Computed properties of HfZrTiTe6 (P3m1)

HfZrTiTe6 was derived from HfZrTiSe6 (P3m1; itself made from ZrSe2 by substitution) by replacing Se by Te.

PBE+D3(BJ): plane-wave DFT (VASP), gave the structure

Computing times, on virtual CPUs of a shared server
Method | k-points | One run
PBE+D3(BJ) (VASP) | 9×9×2 | 5.3 min on 2 CPUs
r2SCAN (VASP) | 9×9×2 | 14 min on 6 CPUs
One run is the wall time to compute the 9-atom cell from scratch, at fixed geometry with those k-points, plus any analysis of its bands, orbitals and charges, which differs between methods.

The density of states is a broadened average over interpolated bands, and can be 20% or more from the value at the Fermi level itself.

The crystal is trigonal (P3m1). Its primitive cell in extended XYZ format, in Å:
9
Lattice="1.908 -3.3048 0 -3.816 0 0 0 0 -19.4575" pbc="T T T"
Ti 0 0 -6.489
Te 0 -2.203 -14.765
Te -1.908 -1.102 -17.692
Te 0 -2.203 -8.168
Te -1.908 -1.102 -11.055
Te 0 -2.203 -1.88
Te -1.908 -1.102 -4.812
Zr 0 0 -12.91
Hf 0 0 -0.058

Property | PBE+D3(BJ)
Formation energy (eV/atom) | −0.793
Volume per atom (Å³) | 27.26
Density of states at E_F (states/eV per atom) | 0.38

It has no band gap in PBE+D3(BJ), and the states at the Fermi level are mainly Ti d and Te p.